ZnSn5Se6 (Cmm2)

ZnSn5Se6 was derived from CdSn5O6 (Cmm2; itself made from SnO by substitution) by replacing O by Se, then replacing Cd by Zn.

We optimised the atoms and lattice with plane-wave LDA, keeping the symmetry. For comparison we relaxed it with the machine-learned potential PET-MAD-S 1.6 and r2SCAN.

Computing times, on virtual CPUs of a shared Intel Xeon (Granite Rapids) server
Method | k-points | One run
LDA | 4×4×8 | 3.1 min on 2 CPUs
r2SCAN | 4×4×8 | 2.7 min on 2 CPUs
HSE06 | 3×3×4 | 5.7 min on 4 CPUs
PET-MAD-S 1.6 | n/a | under 1 s on 1 CPU
One run is the wall time to compute the 12-atom cell from scratch, at fixed geometry with those k-points, plus any analysis of its bands, orbitals and charges, which differs between methods.

A machine-learned potential finds that this structure, once disturbed, distorts and gains at least 57 meV per atom. The density of states is a broadened average over interpolated bands, and can be 20% or more from the value at the Fermi level itself.

The crystal is orthorhombic (Cmm2). Its primitive cell in extended XYZ format, in Å:
12
Lattice="-10.5991 -3.6304 0 10.5991 -3.6304 0 0 0 3.8881" pbc="T T T"
Se 5.3 -1.815 2.772
Se -1.719 -5.449 0.731
Se 1.719 -5.449 0.731
Se -5.3 -1.815 2.772
Se -1.719 -1.811 0.731
Se 1.719 -1.811 0.731
Zn 0 -3.63 0.754
Sn -2.97 -3.63 2.745
Sn 6.538 -3.63 0.811
Sn 2.97 -3.63 2.745
Sn -6.538 -3.63 0.811
Sn 0 0 3.108

Band gap (eV): LDA gives 0.00, r2SCAN gives 0.14
Formation energy (eV/atom): LDA gives −0.304, PET-MAD-S 1.6 gives −0.308, r2SCAN gives −0.305
Volume per atom (Å³): LDA gives 24.93, PET-MAD-S 1.6 gives 27.42, r2SCAN gives 27.98
Density of states within 0.4 eV of E_F (states/eV per atom): LDA gives 0.21

It has no band gap in LDA, and the states at the Fermi level are mainly Se p and Sn p.

At 0 K, PET-MAD-S 1.6 finds it unstable, with imaginary vibration at the zone centre (down to 47i cm⁻¹).